Monoclinic Co6PtNi from first principles

The starting structure is a calculated one from the Alexandria database (agm005735109).

We optimised the atoms and lattice with plane-wave PBEsol, keeping the symmetry. We then ran the hybrid HSE06 and r2SCAN on the result. For comparison we relaxed it with the machine-learned potential PET-OMat-S.

Computing times, on virtual CPUs of a shared AMD EPYC server
Method | k-points | One run
PBEsol | 12×12×6 | 1.7 min on 2 CPUs
r2SCAN | 12×12×6 | 2.1 min on 2 CPUs
HISS | 10×10×5 | 3.2 min on 16 CPUs
HSE06 | 10×10×5 | 2.7 min on 16 CPUs
PET-OMat-S | n/a | under 1 s on 1 CPU
PBEsol+DMFT (w2dynamics) | 10×10×10 | not given
One run is the wall time to compute the 8-atom cell from scratch, at fixed geometry with those k-points, plus any analysis of its bands, orbitals and charges, which differs between methods. DMFT's k-points and times are for primitive cells, which can have fewer atoms, and one run covers its bands and all the iterations of its loop.

HSE06 tends to make a metal's bands too wide and its moments too large, so a GGA is often nearer to measurement. The density of states is a broadened average over interpolated bands, and can be 20% or more from the value at the Fermi level itself. Bulk Co6PtNi was computed with parallel spins. At its relaxed geometry under PBEsol, the lower of two antiparallel starts ends about 45 meV per magnetic atom higher, and no other order was tried.

The crystal is monoclinic (C2/m). Its primitive cell in fractional coordinates:
a, b, c = 4.325, 4.325, 7.097 Å; α, β, γ = 114.15°, 114.15°, 48.38°
Co 0.2441 0.2441 0.3637
Co 0.7559 0.7559 0.6363
Co 0.2548 0.2548 0.8822
Co 0.7452 0.7452 0.1178
Co 0.4995 0.4995 0.2398
Co 0.5005 0.5005 0.7602
Ni 0 0 0
Pt 0 0 0.5

Formation energy (eV/atom): PBEsol gives −0.009, PET-OMat-S gives −0.018
Spin moment per atom (μB): PBEsol gives 1.39, HSE06 gives 1.63, r2SCAN gives 1.53
Volume per atom (Å³): PBEsol gives 11.09, PET-OMat-S gives 11.53
Bulk modulus (GPa): PBEsol gives 242, PET-OMat-S gives 164
Density of states at E_F (states/eV per atom): PBEsol gives 1.06, HSE06 gives 0.38, r2SCAN gives 0.79
Shear modulus (GPa): PBEsol gives 114, PET-OMat-S gives 88
Debye temperature from elasticity (K): PBEsol gives 471, PET-OMat-S gives 417

It has no band gap in PBEsol, and the states at the Fermi level are mainly Co d. It has none in HISS or HSE06 either. The force field EAM disagrees on the shear modulus, giving 59 GPa. Dynamical mean-field theory (PBEsol+DMFT in w2dynamics; U = 7.3 eV and J = 0.88 eV on Co d; U = 8.5 eV and J = 0.93 eV on Ni d) describes the paramagnet at 600 K. Such results depend on U and J. The paramagnet is a Fermi liquid. It has a mass enhancement of 2.4 and unscreened d moments of up to 0.9 μB.

At 0 K, PBEsol finds no imaginary vibration at the zone centre.